Relaxed structures: Y5PtSe4

In Y5PtSe4, one Se atom in 12 (site 1 of 2) was replaced by P, S or Te. All runs used one cell of 30 atoms, in which the atoms and the lattice relaxed.

Y5PtSe4 (Fmmm), relaxed in r2SCAN:
{"group": "Fmmm", "cell": {"a": 5.74, "b": 5.741, "c": 29.403}, "sites": [["Pt", "4b", 0, 0, 0.5], ["Se", "8i", 0, 0, 0.1054], ["Se", "8i", 0, 0, 0.3038], ["Y", "4a", 0, 0, 0], ["Y", "8i", 0, 0, 0.205], ["Y", "8i", 0, 0, 0.4046]]}

Y5PtSe4 (Fmmm), relaxed in PBEsol:
{"group": "Fmmm", "cell": {"a": 5.683, "b": 5.686, "c": 28.773}, "sites": [["Pt", "4b", 0, 0, 0.5], ["Se", "8i", 0, 0, 0.1035], ["Se", "8i", 0, 0, 0.3026], ["Y", "4a", 0, 0, 0], ["Y", "8i", 0, 0, 0.2033], ["Y", "8i", 0, 0, 0.4024]]}

P substituting for Se (site 1 of 2) in Y5PtSe4 (Fmmm), 1 in 12, relaxed in r2SCAN:
30
Lattice="4.0613 4.0613 0 8.1225 -4.0612 0 -2.0306 -2.0306 -14.5893" pbc="T T T"
Y 2.04 -2.04 -14.574
Y 6.083 -2.021 -14.574
Y 2.031 2.031 -14.478
Y 4.136 -4.136 -11.756
Y 3.987 0.075 -11.756
Y 0 0 -11.745
P 2.031 2.031 -11.575
Se 2.054 -2.054 -11.546
Se 6.069 -2.007 -11.546
Se 0 0 -8.825
Se 4.065 -0.004 -8.837
Se 8.119 0.004 -8.837
Y 2.031 2.031 -8.795
Y 2.03 -2.03 -8.646
Y 6.093 -2.032 -8.646
Y 4.067 -0.006 -5.953
Y 8.116 0.006 -5.953
Y 0 0 -5.943
Se 2.031 2.031 -5.797
Se 2.027 -2.027 -5.747
Se 6.095 -2.034 -5.747
Se 0 0 -3.038
Se 4.06 0.002 -3.05
Se 8.124 -0.002 -3.05
Y 6.095 -2.034 -2.803
Y 2.031 2.031 -2.799
Y 6.089 2.034 -2.803
Pt 6.09 -2.029 -0.003
Pt 2.031 2.031 -0.014
Pt 6.093 2.029 -0.003

P substituting for Se (site 1 of 2) in Y5PtSe4 (Fmmm), 1 in 12, relaxed in PBEsol:
30
Lattice="4.0193 4.0193 0 8.0376 -4.0184 0 -2.0096 -2.0096 -14.3238" pbc="T T T"
Y 2.014 -2.014 -14.316
Y 6.023 -2.004 -14.316
Y 2.01 2.01 -14.225
Y 4.092 -4.092 -11.503
Y 0 0 -11.497
Y 3.946 0.074 -11.503
Se 2.033 -2.033 -11.378
Se 6.005 -1.986 -11.378
P 2.01 2.01 -11.387
Se 4.025 -0.006 -8.653
Se 8.032 0.007 -8.653
Se 0 0 -8.641
Y 2.01 2.01 -8.637
Y 2.002 -2.002 -8.519
Y 6.036 -2.016 -8.519
Y 0 0 -5.793
Y 4.021 -0.002 -5.807
Y 8.036 0.003 -5.807
Se 2.009 -2.009 -5.668
Se 6.029 -2.01 -5.668
Se 2.01 2.01 -5.71
Se 0 0 -2.923
Se 4.018 0.001 -2.945
Se 8.039 0 -2.945
Y 6.032 -2.012 -2.809
Y 2.01 2.01 -2.816
Y 6.025 2.013 -2.809
Pt 6.024 -2.005 -0.006
Pt 2.01 2.01 -0.021
Pt 6.033 2.006 -0.006

S substituting for Se (site 1 of 2) in Y5PtSe4 (Fmmm), 1 in 12, relaxed in r2SCAN:
30
Lattice="4.049 4.049 0 8.0952 -4.0462 0 -2.0245 -2.0245 -14.6705" pbc="T T T"
Pt 4.054 -4.054 -14.659
Y 2.028 -2.028 -14.656
Y 6.068 -2.019 -14.656
Pt 0 0 -14.659
Pt 4.041 0.008 -14.659
Y 2.024 2.024 -14.617
Y 0 0 -11.852
Y 4.102 -4.102 -11.85
Y 3.994 0.055 -11.85
Se 2.038 -2.038 -11.583
Se 6.057 -2.008 -11.583
S 2.024 2.024 -11.575
Se 0 0 -8.921
Se 4.046 0.003 -8.917
Se 8.098 0 -8.917
Y 2.027 -2.027 -8.667
Y 6.068 -2.019 -8.667
Y 2.024 2.024 -8.731
Y 0 0 -6.023
Y 4.05 -0.001 -6.022
Y 8.094 0.004 -6.022
Se 2.021 -2.021 -5.761
Se 6.074 -2.025 -5.761
Se 2.024 2.024 -5.79
Se 0 0 -3.095
Se 4.048 0.001 -3.097
Se 8.097 0.001 -3.097
Y 6.072 -2.023 -2.796
Y 2.024 2.024 -2.792
Y 6.072 2.026 -2.796

S substituting for Se (site 1 of 2) in Y5PtSe4 (Fmmm), 1 in 12, relaxed in PBEsol:
30
Lattice="4.0116 4.0116 0 8.0201 -4.0085 0 -2.0058 -2.0058 -14.3387" pbc="T T T"
Pt 4.014 -4.014 -14.329
Y 2.007 -2.007 -14.332
Y 6.013 -2.001 -14.332
Pt 0 0 -14.335
Pt 4.006 0.006 -14.329
Y 2.006 2.006 -14.274
Y 4.072 -4.072 -11.52
Y 0 0 -11.527
Y 3.948 0.064 -11.52
Se 2.024 -2.024 -11.383
Se 5.996 -1.985 -11.383
S 2.006 2.006 -11.376
Se 0 0 -8.676
Se 4.011 0.001 -8.673
Se 8.021 0.002 -8.673
Y 2.006 2.006 -8.596
Y 2.004 -2.004 -8.522
Y 6.016 -2.004 -8.522
Y 0 0 -5.824
Y 4.013 -0.002 -5.83
Y 8.019 0.005 -5.83
Se 2.003 -2.003 -5.667
Se 6.017 -2.006 -5.667
Se 2.006 2.006 -5.7
Se 4.01 0.002 -2.962
Se 8.022 0.002 -2.962
Se 0 0 -2.948
Y 6.016 -2.005 -2.8
Y 2.006 2.006 -2.806
Y 6.015 2.008 -2.8

Te substituting for Se (site 1 of 2) in Y5PtSe4 (Fmmm), 1 in 12, relaxed in r2SCAN:
30
Lattice="4.079 4.079 0 8.1511 -4.0721 0 -2.0395 -2.0395 -14.8016" pbc="T T T"
Y 0 0 -12.068
Y 4.001 -4.001 -12.015
Y 4.15 -0.071 -12.015
Se 6.135 -2.056 -11.658
Se 2.016 -2.016 -11.658
Te 2.04 2.04 -11.649
Se 0 0 -8.981
Se 4.083 -0.004 -8.979
Se 8.147 0.011 -8.979
Y 2.029 -2.029 -8.704
Y 6.122 -2.043 -8.704
Y 2.039 2.039 -8.603
Y 0 0 -6.065
Y 4.072 0.007 -6.063
Y 8.158 0 -6.063
Se 2.042 -2.042 -5.796
Se 6.11 -2.031 -5.796
Se 2.039 2.039 -5.744
Se 0 0 -3.136
Se 4.079 0 -3.126
Se 8.151 0.007 -3.126
Y 6.114 -2.035 -2.823
Y 2.04 2.04 -2.822
Y 6.116 2.042 -2.823
Y 0 0 -0.087
Pt 6.109 -2.03 -0.02
Y 4.08 -0.001 -0.029
Y 8.15 0.008 -0.029
Pt 2.039 2.039 -0.038
Pt 6.121 2.037 -0.02

Te substituting for Se (site 1 of 2) in Y5PtSe4 (Fmmm), 1 in 12, relaxed in PBEsol:
30
Lattice="4.043 4.043 0 8.0771 -4.0341 0 -2.0215 -2.0215 -14.4521" pbc="T T T"
Y 3.959 -3.959 -11.66
Y 4.118 -0.075 -11.66
Y 0 0 -11.667
Te 2.021 2.021 -11.458
Se 1.994 -1.994 -11.444
Se 6.083 -2.04 -11.444
Se 0 0 -8.748
Se 4.041 0.002 -8.748
Se 8.079 0.007 -8.748
Y 2.018 -2.018 -8.554
Y 6.059 -2.016 -8.554
Y 2.021 2.021 -8.459
Y 0 0 -5.885
Y 4.039 0.004 -5.876
Y 8.081 0.005 -5.876
Se 2.02 -2.02 -5.694
Se 6.057 -2.014 -5.694
Se 2.021 2.021 -5.646
Se 0 0 -3.022
Se 4.041 0.002 -2.996
Se 8.079 0.007 -2.996
Y 6.057 -2.014 -2.816
Y 2.021 2.021 -2.803
Y 6.063 2.023 -2.816
Y 0 0 -0.097
Pt 6.054 -2.011 -0.015
Y 4.04 0.003 -0.009
Y 8.08 0.006 -0.009
Pt 2.021 2.021 -0.015
Pt 6.067 2.019 -0.015
